Relaxed structures: W2MoS6O3

Hydrostatic pressure was applied to W2MoS6O3. The atoms and the lattice relaxed at each pressure.

W2MoS6O3 (Cmmm), at 1 GPa, relaxed in PBEsol (Quantum ESPRESSO):
{"group": "Cmmm", "cell": {"a": 9.071, "b": 15.719, "c": 3.763}, "sites": [["Mo", "2b", 0, 0.5, 0], ["O", "2c", 0, 0.5, 0.5], ["O", "4f", 0.25, 0.25, 0.5], ["S", "4i", 0, 0.2131, 0], ["S", "8p", 0.1779, 0.3924, 0], ["W", "4e", 0.25, 0.25, 0]]}

W2MoS6O3 (Cmmm), at 2 GPa, relaxed in PBEsol (Quantum ESPRESSO):
{"group": "Cmmm", "cell": {"a": 9.036, "b": 15.657, "c": 3.755}, "sites": [["Mo", "2b", 0, 0.5, 0], ["O", "2c", 0, 0.5, 0.5], ["O", "4f", 0.25, 0.25, 0.5], ["S", "4i", 0, 0.2123, 0], ["S", "8p", 0.1788, 0.3927, 0], ["W", "4e", 0.25, 0.25, 0]]}

W2MoS6O3 (Cmmm), at 3 GPa, relaxed in PBEsol (Quantum ESPRESSO):
{"group": "Cmmm", "cell": {"a": 9.001, "b": 15.597, "c": 3.748}, "sites": [["Mo", "2b", 0, 0.5, 0], ["O", "2c", 0, 0.5, 0.5], ["O", "4f", 0.25, 0.25, 0.5], ["S", "4i", 0, 0.2115, 0], ["S", "8p", 0.1798, 0.3931, 0], ["W", "4e", 0.25, 0.25, 0]]}
